Computed properties of Sr2Au3Sn (R-3m)

This crystal was derived from Sr2Rh3Sn (R-3m) by replacing Rh by Au.

Structure relaxed by r2SCAN in our DFT code. Relaxed separately: the hybrid HSE06 (our DFT code).

Computing times, on virtual CPUs of a shared Intel Xeon server
Method | k-points | One run
r2SCAN (our DFT code) | 9×9×9 | 2.1 min on 1 CPU
r2SCAN+D3(BJ)-ATM+SOC (our DFT code) | 9×9×9 | 2.2 min on 8 CPUs
HSE06 (our DFT code) | 7×7×7 | 81 s on 8 CPUs
One run is the wall time to compute the 6-atom cell from scratch, at fixed geometry with those k-points, plus any analysis of its bands, orbitals and charges, which differs between methods.

The plasma energy is the unscreened one, from the bands' slopes on the Fermi surface, which was sampled on a fine grid of its own, and not on the k-mesh. It is not the plasmon's energy, which is shifted by transitions between bands. Among metals that have been measured, Drude fits to optical data mostly come within 10% of such values for simple and noble metals. They are up to about 40% lower for transition metals and their compounds, and lower still for strongly correlated ones. The mean over directions is a root mean square. Spin-orbit coupling can matter with Au: in tests on metals with 5d elements, it lowered the plasma energy by 5% typically and 17% at most. The resistivity is only the part that phonons cause in a perfect, ordered crystal, by the Boltzmann equation with harmonic phonons and no thermal expansion. In tests, half of 74 compounds measured 1.1 to 2 times r2SCAN's value, or 1.2 to 2.1 times PBEsol's, in part from their defects. A quarter measured more, carbides often several times as much, and a few about a third less than was computed. Spin-orbit coupling is left out, and can matter with Au: in tests with Ta, W, Re, Ir and Pt, leaving it out put the resistivity 4 to 36% low. The mean over directions is the inverse of the mean conductivity, and is near a polycrystal's value. HSE06 tends to make a metal's bands too wide and its moments too large, so a GGA is often nearer to measurement.

The crystal is trigonal (R-3m). Its primitive cell in POSCAR format:
Sr2Au3Sn
1.0
3.0093 1.7374 4.6181
-3.0093 1.7374 4.6181
0 -3.4748 4.6181
Sr Au Sn
2 3 1
Direct
0.3738 0.3738 0.3738
0.6262 0.6262 0.6262
0 0 0.5
0.5 0 0
0 0.5 0
0 0 0

Formation energy (eV/atom): r2SCAN gives −0.640, HSE06 gives −0.579
Volume per atom (Å³): r2SCAN gives 24.15, HSE06 gives 24.37
Resistivity from phonons at 300 K (mean over directions), in μΩ cm: r2SCAN gives 23.1
Drude plasma energy (mean over directions), in eV: r2SCAN gives 5.32

It has no band gap in r2SCAN. It has none in HSE06 either. VdW-DF2 in the program VASP disagrees on the volume per atom, giving 27.90 Å³.

At 0 K, r2SCAN finds no imaginary vibration in a supercell of 48 atoms, though the machine-learned potential PET-OMat-S finds a vibration that is very soft or unstable.